Na2ScO6Br (R-3)

This crystal was built from Na2ScO6I (R-3) by replacing I by Br.

How was it computed?
Structure relaxed by HSE06 in our DFT code. Relaxed separately: r2SCAN (our DFT code), the machine-learned potential MACE-MPA-0 and MS2 (VASP).

Computing times, on virtual CPUs of a shared AMD EPYC server
Method | k-points | One run
HSE06 (our DFT code) | 6×6×6 | 66 s on 2 CPUs
r2SCAN (our DFT code) | 6×6×6 | 35 s on 1 CPU
MS2 (VASP) | 6×6×6 | not given
DD-r2SCANH (our DFT code) | 3×3×3 | 38 s on 1 CPU
MACE-MPA-0 | n/a | under 1 s on 1 CPU
One run is the wall time to compute the 10-atom cell from scratch, at fixed geometry with those k-points, plus any analysis of its bands, orbitals and charges, which differs between methods. One run of DD-r2SCANH (our DFT code) leaves out the run for its permittivity.

The formation energy's elemental references include the Br2 molecule.

Where are the atoms?
Trigonal, R-3 (No. 148, hexagonal axes), with a = 5.349 Å, c = 13.033 Å
O 18f (0.1208, 0.3650, 0.0892)
Na 6c (0, 0, 0.2521)
Sc 3a (0, 0, 0)
Br 3b (0, 0, 1/2)

Na has 3 O at 2.35 Å; Sc has 6 O at 2.08 Å; Br has 6 O at 1.76 Å.

What is known of its stability?
At 0 K, HSE06 finds no imaginary vibration at the zone centre.

What does the calculation predict?
Property | Method and value
Band gap (eV) | HSE06 gives 2.98, r2SCAN gives 1.50, MS2 gives 1.40
Formation energy (eV/atom) | HSE06 gives −1.187, r2SCAN gives −1.334, MACE-MPA-0 gives −1.377
Volume per atom (Å³) | HSE06 gives 10.76, r2SCAN gives 10.86, MACE-MPA-0 gives 11.61, MS2 gives 10.99
Bulk modulus (GPa) | MACE-MPA-0 gives 106
Harmonic-mean electron mass (m_e) | r2SCAN gives 0.808
Harmonic-mean hole mass (m_e) | r2SCAN gives 3.31
Shear modulus (GPa) | MACE-MPA-0 gives 49
Debye temperature from elasticity (K) | MACE-MPA-0 gives 528

In HSE06 the gap is indirect. In our DFT code, PBEsol gives a band gap of 0.92 eV (while in VASP it gives 0.84 eV). rVV10 in our DFT code disagrees on the harmonic-mean electron mass, giving 1.388 m_e. SOGGA in the program VASP disagrees on the shear modulus, giving 73 GPa.